Relaxed structures: LiTlHgTe2

Films of LiTlHgTe2 were cut with (001) or (110) faces. Each has the bulk's composition, and bare surfaces. Indices refer to the conventional cell of the ordered crystal (C2/m). The in-plane lattice was held at the bulk's, and all atoms relaxed.

LiTlHgTe2 (C2/m), relaxed in PBEsol:
{"group": "C2/m", "cell": {"a": 14.104, "b": 4.64, "c": 11.127, "beta": 125.41}, "sites": [["Hg", "4i", 0.0463, 0.5, 0.7056], ["Li", "4i", 0.129, 0, 0.4229], ["Te", "4i", 0.0715, 0, 0.8686], ["Te", "4i", 0.1785, 0.5, 0.5854], ["Tl", "4i", 0.193, 0.5, 0.1413]]}

LiTlHgTe2 (C2/m), relaxed in r2SCAN:
{"group": "C2/m", "cell": {"a": 14.565, "b": 4.696, "c": 11.429, "beta": 126.01}, "sites": [["Hg", "4i", 0.0508, 0.5, 0.7034], ["Li", "4i", 0.1334, 0, 0.424], ["Te", "4i", 0.0724, 0, 0.8592], ["Te", "4i", 0.1766, 0.5, 0.5826], ["Tl", "4i", 0.1909, 0.5, 0.1407]]}

The (001) surface of LiTlHgTe2 (C2/m), 9.1 Å film, relaxed in HSE06:
10
Lattice="4.6867 0 0 -2.3434 7.379 0 0 0 19.6868" pbc="T T F"
Te 0 2.023 6.57
Tl 0 5.41 6.683
Hg 2.343 2.662 7.965
Te 2.343 5.41 9.034
Li 0 0.848 9.124
Li 0 5.885 10.563
Te 2.343 1.324 10.653
Hg 2.343 4.071 11.722
Tl 0 1.323 13.004
Te 0 4.71 13.116

The (001) surface of LiTlHgTe2 (C2/m), 9.1 Å film, relaxed in PBEsol:
10
Lattice="4.64 0 0 -2.32 7.0512 0 0 0 19.6868" pbc="T T F"
Te 0 1.914 6.465
Tl 0 5.325 6.794
Hg 2.32 2.551 7.883
Li 0 0.91 9.059
Te 2.32 5.18 9.087
Te 2.32 1.254 10.6
Li 0 5.524 10.628
Hg 2.32 3.883 11.804
Tl 0 1.109 12.893
Te 0 4.52 13.222

The (001) surface of LiTlHgTe2 (C2/m), 9.1 Å film, relaxed in r2SCAN:
10
Lattice="4.6963 0 0 -2.3481 7.283 0 0 0 19.6868" pbc="T T F"
Te 0 1.987 6.508
Tl 0 5.443 6.716
Hg 2.348 2.666 7.885
Li 0 0.878 9.092
Te 2.348 5.343 9.053
Te 2.348 1.302 10.633
Li 0 5.767 10.595
Hg 2.348 3.979 11.801
Tl 0 1.203 12.97
Te 0 4.659 13.179

The (110) surface of LiTlHgTe2 (C2/m), 8.6 Å film, relaxed in HSE06:
20
Lattice="7.7416 0.0422 0 -1.3143 9.484 0 0 0 21.2087" pbc="T T F"
Te 4.354 5.396 6.484
Tl 0.295 8.889 7.239
Hg 2.542 3.795 7.406
Li 6.542 4.738 7.872
Te 0.423 2.496 8.353
Te 3.153 9.372 8.556
Li 4.1 6.784 8.855
Te -0.885 6.802 9.777
Tl 3.942 2.596 10.458
Hg 1.596 8.149 10.509
Hg 0.31 4.276 10.699
Tl 7.019 0.387 10.75
Te 2.791 5.624 11.432
Li 5.547 5.683 12.354
Te 6.495 3.096 12.653
Te 2.797 0.445 12.856
Li 3.105 7.73 13.336
Hg -0.636 8.63 13.802
Tl 1.61 3.537 13.97
Te 5.294 7.072 14.725

The (110) surface of LiTlHgTe2 (C2/m), 8.6 Å film, relaxed in PBEsol:
20
Lattice="7.423 0.0037 0 -1.3068 9.2894 0 0 0 21.2087" pbc="T T F"
Te 4.052 5.022 6.519
Tl -0.006 8.632 7.343
Hg 2.388 3.373 7.631
Li 6.267 4.503 7.924
Te 2.958 9.224 8.357
Te 0.21 2.199 8.63
Li 3.752 6.586 8.746
Te 6.453 6.607 9.839
Tl 4.147 2.774 10.296
Hg 1.441 8.057 10.373
Hg 0.325 4.096 10.836
Tl 6.349 0.093 10.913
Te 2.736 5.55 11.37
Li 5.437 5.571 12.462
Te 2.863 0.664 12.579
Te 6.231 2.933 12.852
Li 2.922 7.653 13.284
Hg -0.621 8.78 13.578
Tl 1.773 3.52 13.866
Te 5.138 7.134 14.689

The (110) surface of LiTlHgTe2 (C2/m), 8.6 Å film, relaxed in r2SCAN:
20
Lattice="7.652 0.0409 0 -1.3006 9.4662 0 0 0 21.2087" pbc="T T F"
Te 4.246 5.136 6.511
Tl 0.101 8.85 7.245
Hg 2.481 3.543 7.557
Li 6.493 4.651 7.906
Te 3.065 9.353 8.378
Te 0.318 2.348 8.563
Li 3.963 6.738 8.746
Te 6.719 6.785 9.803
Tl 4.206 2.799 10.354
Hg 1.495 8.193 10.357
Tl 6.629 0.177 10.855
Hg 0.386 4.209 10.852
Te 2.815 5.658 11.406
Li 5.571 5.705 12.463
Te 2.864 0.587 12.645
Te 6.469 3.09 12.83
Li 3.041 7.791 13.303
Hg -0.6 8.858 13.652
Tl 1.781 3.552 13.964
Te 5.287 7.306 14.698
